Relaxed structures: SrHfI2

In SrHfI2, every I atom was replaced by Cl or Br. Each began in the structure of SrHfI2, and the atoms and the lattice relaxed within its symmetry.

SrHfBr2 (P-3m1), held on the lattice of SrHfI2, relaxed in PBEsol (VASP):
{"group": "P-3m1", "cell": {"a": 3.706, "c": 9.438}, "sites": [["Br", "2d", "1/3", "2/3", 0.1948], ["Hf", "1a", 0, 0, 0], ["Sr", "1b", 0, 0, 0.5]]}
